Relaxed structures: Bi2S3

Biaxial strain was applied to Bi2S3 in the (0001) plane. Positive strain is tensile. The atoms and the rest of the lattice relaxed, so that the only stress is the imposed one.

Bi2S3 (P31c), relaxed in HSE06 (VASP):
{"group": "P31c", "cell": {"a": 9.309, "c": 7.13}, "sites": [["Bi", "2b", "1/3", "2/3", 0.006], ["Bi", "6c", 0.1185, 0.7746, 0.5093], ["S", "6c", 0.0658, 0.5502, 0.2065], ["S", "6c", 0.1177, 0.271, 0.8799]]}

Bi2S3 (P31c), -1.6% biaxial strain in the (0001) plane, relaxed in HSE06 (VASP):
{"group": "P31c", "cell": {"a": 9.162, "c": 7.15}, "sites": [["Bi", "2b", "1/3", "2/3", 0.0035], ["Bi", "6c", 0.1251, 0.7769, 0.5085], ["S", "6c", 0.0641, 0.5463, 0.208], ["S", "6c", 0.1192, 0.2716, 0.88]]}

Bi2S3 (P31c), -1.6% biaxial strain in the (0001) plane, relaxed in PBEsol (VASP):
{"group": "P31c", "cell": {"a": 8.895, "c": 7.059}, "sites": [["Bi", "2b", "1/3", "2/3", 0.9925], ["Bi", "6c", 0.1506, 0.7898, 0.5037], ["S", "6c", 0.059, 0.5334, 0.2138], ["S", "6c", 0.1261, 0.2754, 0.8828]]}

Bi2S3 (P31c), -1.6% biaxial strain in the (0001) plane, relaxed in r2SCAN (VASP):
{"group": "P31c", "cell": {"a": 9.154, "c": 7.173}, "sites": [["Bi", "2b", "1/3", "2/3", 0.0014], ["Bi", "6c", 0.1295, 0.7795, 0.5074], ["S", "6c", 0.0635, 0.5447, 0.209], ["S", "6c", 0.1195, 0.2718, 0.8808]]}

Bi2S3 (P31c), -0.8% biaxial strain in the (0001) plane, relaxed in HSE06 (VASP):
{"group": "P31c", "cell": {"a": 9.236, "c": 7.139}, "sites": [["Bi", "2b", "1/3", "2/3", 0.0048], ["Bi", "6c", 0.1217, 0.7756, 0.5088], ["S", "6c", 0.065, 0.5483, 0.2073], ["S", "6c", 0.1184, 0.2714, 0.88]]}

Bi2S3 (P31c), -0.8% biaxial strain in the (0001) plane, relaxed in PBEsol (VASP):
{"group": "P31c", "cell": {"a": 8.967, "c": 7.033}, "sites": [["Bi", "2b", "1/3", "2/3", 0.9937], ["Bi", "6c", 0.1463, 0.7876, 0.5035], ["S", "6c", 0.0595, 0.5347, 0.2129], ["S", "6c", 0.125, 0.2755, 0.8833]]}

Bi2S3 (P31c), -0.8% biaxial strain in the (0001) plane, relaxed in r2SCAN (VASP):
{"group": "P31c", "cell": {"a": 9.229, "c": 7.155}, "sites": [["Bi", "2b", "1/3", "2/3", 0.0026], ["Bi", "6c", 0.1262, 0.7783, 0.5076], ["S", "6c", 0.0642, 0.5464, 0.2083], ["S", "6c", 0.1187, 0.2715, 0.881]]}

Bi2S3 (P31c), +0.8% biaxial strain in the (0001) plane, relaxed in HSE06 (VASP):
{"group": "P31c", "cell": {"a": 9.385, "c": 7.122}, "sites": [["Bi", "2b", "1/3", "2/3", 0.0076], ["Bi", "6c", 0.1152, 0.7737, 0.5095], ["S", "6c", 0.0668, 0.5525, 0.2059], ["S", "6c", 0.1168, 0.2706, 0.8798]]}

Bi2S3 (P31c), +0.8% biaxial strain in the (0001) plane, relaxed in PBEsol (VASP):
{"group": "P31c", "cell": {"a": 9.112, "c": 6.991}, "sites": [["Bi", "2b", "1/3", "2/3", 0.9962], ["Bi", "6c", 0.1381, 0.7837, 0.5034], ["S", "6c", 0.0607, 0.5376, 0.2113], ["S", "6c", 0.1228, 0.2758, 0.8843]]}

Bi2S3 (P31c), +0.8% biaxial strain in the (0001) plane, relaxed in r2SCAN (VASP):
{"group": "P31c", "cell": {"a": 9.378, "c": 7.123}, "sites": [["Bi", "2b", "1/3", "2/3", 0.0051], ["Bi", "6c", 0.1198, 0.7763, 0.508], ["S", "6c", 0.0659, 0.5499, 0.2069], ["S", "6c", 0.1171, 0.2708, 0.8811]]}

Bi2S3 (P31c), +1.6% biaxial strain in the (0001) plane, relaxed in HSE06 (VASP) (doubtful: two programs disagree under PBEsol):
{"group": "P31c", "cell": {"a": 9.46, "c": 7.114}, "sites": [["Bi", "2b", "1/3", "2/3", 0.009], ["Bi", "6c", 0.1123, 0.7729, 0.5099], ["S", "6c", 0.0679, 0.5546, 0.2053], ["S", "6c", 0.116, 0.27, 0.8795]]}

Bi2S3 (P31c), +1.6% biaxial strain in the (0001) plane, relaxed in PBEsol (VASP) (doubtful: two programs disagree under PBEsol):
{"group": "P31c", "cell": {"a": 9.184, "c": 6.973}, "sites": [["Bi", "2b", "1/3", "2/3", 0.9975], ["Bi", "6c", 0.1342, 0.7822, 0.5034], ["S", "6c", 0.0614, 0.5393, 0.2105], ["S", "6c", 0.1218, 0.2759, 0.8846]]}

Bi2S3 (P31c), +1.6% biaxial strain in the (0001) plane, relaxed in r2SCAN (VASP) (doubtful: two programs disagree under PBEsol):
{"group": "P31c", "cell": {"a": 9.452, "c": 7.11}, "sites": [["Bi", "2b", "1/3", "2/3", 0.0064], ["Bi", "6c", 0.1167, 0.7753, 0.5084], ["S", "6c", 0.0667, 0.5518, 0.2062], ["S", "6c", 0.1163, 0.2703, 0.881]]}

Bi2S3 (P31c), +1.6% biaxial strain in the (0001) plane, other dimensions held, relaxed in HSE06 (VASP):
{"group": "P31c", "cell": {"a": 9.46, "c": 7.129}, "sites": [["Bi", "2b", "1/3", "2/3", 0.0093], ["Bi", "6c", 0.1117, 0.7727, 0.51], ["S", "6c", 0.068, 0.555, 0.2054], ["S", "6c", 0.1159, 0.2701, 0.8792]]}

Bi2S3 (P31c), +1.6% biaxial strain in the (0001) plane, other dimensions held, relaxed in PBEsol (VASP):
{"group": "P31c", "cell": {"a": 9.184, "c": 7.01}, "sites": [["Bi", "2b", "1/3", "2/3", 0.9986], ["Bi", "6c", 0.133, 0.7816, 0.5037], ["S", "6c", 0.0615, 0.5401, 0.2107], ["S", "6c", 0.1214, 0.2761, 0.8838]]}

Bi2S3 (P31c), +1.6% biaxial strain in the (0001) plane, other dimensions held, relaxed in r2SCAN (VASP):
{"group": "P31c", "cell": {"a": 9.452, "c": 7.136}, "sites": [["Bi", "2b", "1/3", "2/3", 0.0074], ["Bi", "6c", 0.1161, 0.7753, 0.5082], ["S", "6c", 0.0669, 0.5525, 0.2066], ["S", "6c", 0.116, 0.2705, 0.8805]]}
